Relaxed structures: LiTaO3

In LiTaO3, one Li atom in 8 was replaced by Mg, Pd or Pb. All runs used one cell of 40 atoms, in which the atoms and the lattice relaxed.

Mg substituting for Li in LiTaO3 (R3c), 1 in 8, relaxed in r2SCAN (VASP):
{"group": "R3", "cell": {"a": 10.315, "c": 13.857}, "sites": [["Li", "3a", 0, 0, 0.2157], ["Li", "9b", 0.001, 0.501, 0.2242], ["Li", "9b", 0.005, 0.5037, 0.7194], ["Mg", "3a", 0, 0, 0.7112], ["O", "9b", 0.0208, 0.1705, 0.4295], ["O", "9b", 0.0235, 0.8522, 0.9297], ["O", "9b", 0.0241, 0.3522, 0.9292], ["O", "9b", 0.0249, 0.6724, 0.4294], ["O", "9b", 0.1469, 0.6696, 0.9283], ["O", "9b", 0.1509, 0.4814, 0.4285], ["O", "9b", 0.1591, 0.1388, 0.5995], ["O", "9b", 0.1627, 0.0202, 0.0961], ["Ta", "3a", 0, 0, 0.0024], ["Ta", "3a", 0, 0, 0.5016], ["Ta", "9b", 0.0052, 0.5014, 0.0039], ["Ta", "9b", 0.1664, 0.8318, 0.8368]]}

Mg substituting for Li in LiTaO3 (R3c), 1 in 8, relaxed in PBEsol (Quantum ESPRESSO):
{"group": "R3", "cell": {"a": 10.317, "c": 13.822}, "sites": [["Li", "3a", 0, 0, 0.2151], ["Li", "9b", 0.0001, 0.5007, 0.2233], ["Li", "9b", 0.004, 0.5031, 0.7202], ["Mg", "3a", 0, 0, 0.713], ["O", "9b", 0.0217, 0.1704, 0.4295], ["O", "9b", 0.0242, 0.8531, 0.9291], ["O", "9b", 0.0248, 0.3531, 0.9289], ["O", "9b", 0.0255, 0.6722, 0.4291], ["O", "9b", 0.1463, 0.6696, 0.9281], ["O", "9b", 0.1497, 0.4799, 0.4286], ["O", "9b", 0.1595, 0.1386, 0.5991], ["O", "9b", 0.1626, 0.0207, 0.0957], ["Ta", "3a", 0, 0, 0.0029], ["Ta", "3a", 0, 0, 0.5026], ["Ta", "9b", 0.005, 0.5014, 0.0045], ["Ta", "9b", 0.1666, 0.8317, 0.8375]]}

Pd substituting for Li in LiTaO3 (R3c), 1 in 8, spin-polarized, relaxed in r2SCAN (VASP):
{"group": "R3", "cell": {"a": 10.371, "c": 13.876}, "sites": [["Li", "3a", 0, 0, 0.2168], ["Li", "9b", 0.1636, 0.3344, 0.0523], ["Li", "9b", 0.1663, 0.3373, 0.5492], ["O", "9b", 0.0238, 0.6681, 0.4302], ["O", "9b", 0.0248, 0.3554, 0.933], ["O", "9b", 0.0251, 0.1687, 0.4285], ["O", "9b", 0.0266, 0.8543, 0.931], ["O", "9b", 0.1337, 0.4567, 0.4369], ["O", "9b", 0.151, 0.6735, 0.9324], ["O", "9b", 0.1593, 0.0184, 0.0984], ["O", "9b", 0.1694, 0.1502, 0.5911], ["Pd", "3a", 0, 0, 0.7195], ["Ta", "3a", 0, 0, 0.499], ["Ta", "3a", 0, 0, 0.9999], ["Ta", "9b", 0.0009, 0.5025, 0.0007], ["Ta", "9b", 0.1689, 0.8305, 0.8361]]}

Pd substituting for Li in LiTaO3 (R3c), 1 in 8, spin-polarized, relaxed in PBEsol (Quantum ESPRESSO):
{"group": "R3", "cell": {"a": 10.347, "c": 13.846}, "sites": [["Li", "3a", 0, 0, 0.2206], ["Li", "9b", 0.1647, 0.3341, 0.0534], ["Li", "9b", 0.1665, 0.338, 0.5504], ["O", "9b", 0.0237, 0.3551, 0.9322], ["O", "9b", 0.0244, 0.6681, 0.4299], ["O", "9b", 0.0256, 0.1692, 0.4268], ["O", "9b", 0.0271, 0.8546, 0.9314], ["O", "9b", 0.1358, 0.4592, 0.4367], ["O", "9b", 0.1497, 0.6731, 0.9325], ["O", "9b", 0.1597, 0.0187, 0.0985], ["O", "9b", 0.1696, 0.1515, 0.5887], ["Pd", "3a", 0, 0, 0.7141], ["Ta", "3a", 0, 0, 0.0017], ["Ta", "3a", 0, 0, 0.4984], ["Ta", "9b", 0.1656, 0.8306, 0.3351], ["Ta", "9b", 0.1685, 0.8302, 0.8377]]}

Pb substituting for Li in LiTaO3 (R3c), 1 in 8, relaxed in r2SCAN (VASP):
{"group": "R3", "cell": {"a": 10.581, "c": 13.796}, "sites": [["Li", "3a", 0, 0, 0.2167], ["Li", "9b", 0.0019, 0.4953, 0.2218], ["Li", "9b", 0.161, 0.3335, 0.0553], ["O", "9b", 0.0262, 0.6675, 0.4263], ["O", "9b", 0.0285, 0.1658, 0.4312], ["O", "9b", 0.0294, 0.8602, 0.9202], ["O", "9b", 0.0367, 0.3643, 0.93], ["O", "9b", 0.115, 0.4415, 0.4308], ["O", "9b", 0.1508, 0.6708, 0.9278], ["O", "9b", 0.1582, 0.0221, 0.0912], ["O", "9b", 0.1677, 0.1373, 0.5986], ["Pb", "3a", 0, 0, 0.7517], ["Ta", "3a", 0, 0, 0.5064], ["Ta", "3a", 0, 0, 0.9997], ["Ta", "9b", 0.0101, 0.5052, 0.0035], ["Ta", "9b", 0.1709, 0.8262, 0.8365]]}

Pb substituting for Li in LiTaO3 (R3c), 1 in 8, relaxed in PBEsol (Quantum ESPRESSO):
{"group": "R3", "cell": {"a": 10.581, "c": 13.755}, "sites": [["Li", "3a", 0, 0, 0.2158], ["Li", "9b", 0.0014, 0.4944, 0.223], ["Li", "9b", 0.1594, 0.3338, 0.0576], ["O", "9b", 0.0267, 0.6678, 0.4258], ["O", "9b", 0.0296, 0.166, 0.4312], ["O", "9b", 0.03, 0.8609, 0.9194], ["O", "9b", 0.0375, 0.3653, 0.9294], ["O", "9b", 0.1147, 0.4419, 0.4299], ["O", "9b", 0.15, 0.6703, 0.927], ["O", "9b", 0.1587, 0.0235, 0.0904], ["O", "9b", 0.1674, 0.1365, 0.5985], ["Pb", "3a", 0, 0, 0.7521], ["Ta", "3a", 0, 0, 0.5076], ["Ta", "3a", 0, 0, 0.9998], ["Ta", "9b", 0.0101, 0.5056, 0.0041], ["Ta", "9b", 0.1703, 0.8262, 0.8369]]}
